C14H18Ag2Cl4P2 (C2/m)

C14H18Ag2Cl4P2 was built from C14H18Au2Cl4N2 (C2/m) by replacing Au by Ag, then replacing N by P.

Method
r2SCAN+D3(BJ): meta-GGA DFT (our DFT code), gave the structure
HSE06+D3(BJ): hybrid DFT (our DFT code), at the r2SCAN+D3(BJ) geometry

Computing times, on virtual CPUs of a shared AMD EPYC server
Method | k-points | One run
r2SCAN+D3(BJ) (our DFT code) | 5×5×4 | 2 min on 2 CPUs
r2SCAN+D3(BJ) (VASP) | 5×5×4 | not given
SCAN+rVV10 (VASP) | 5×5×4 | not given
r2SCAN (our DFT code) | 5×5×4 | 86 s on 2 CPUs
HISS (our DFT code) | 3×3×2 | 1.7 min on 2 CPUs
HSE06+D3(BJ) (our DFT code) | 5×5×4 | 2.9 min on 8 CPUs
One run is the wall time to compute the 40-atom cell from scratch, at fixed geometry with those k-points, plus any analysis of its bands, orbitals and charges, which differs between methods.

A machine-learned potential finds that this structure, once disturbed, distorts and gains at least 25 meV per atom. The formation energy's elemental references include diamond-cubic C and orthorhombic P.

Structure
Monoclinic, C2/m (No. 12), with a = 18.766 Å, b = 6.657 Å, c = 8.305 Å, β = 109.1°
H 8j (0.0986, 0.367, 0.080), 4i (0.4635, 0, 0.092), 4i (0.7452, 0, 0.145), 4i (0.8434, 0, 0.021), 4i (0.1773, 0, 0.283), 8j (0.2170, 0.368, 0.412), 4i (0.3683, 0, 0.626)
C 4i (0.5931, 0, 0.000), 4i (0.3481, 0, 0.086), 4i (0.7286, 0, 0.006), 4i (0.2142, 0, 0.065), 4i (0.2263, 0, 0.240), 4i (0.2972, 0, 0.364), 4i (0.3085, 0, 0.551)
P 4i (0.3764, 0, 0.304)
Cl 4i (0.1293, 0, 0.570), 4i (0.0084, 0, 0.785)
Ag 2d (0, 1/2, 1/2), 2c (0, 0, 1/2)

Properties
Band gap (eV): r2SCAN+D3(BJ) gives 0.28, HSE06+D3(BJ) gives 0.90
Formation energy (eV/atom): r2SCAN+D3(BJ) gives −0.145
Volume per atom (Å³): r2SCAN+D3(BJ) gives 12.25

The r2SCAN+D3(BJ) gap is so narrow that the bands may be crossed or inverted. rVV10 in our DFT code disagrees on the band gap, giving 0.00 eV.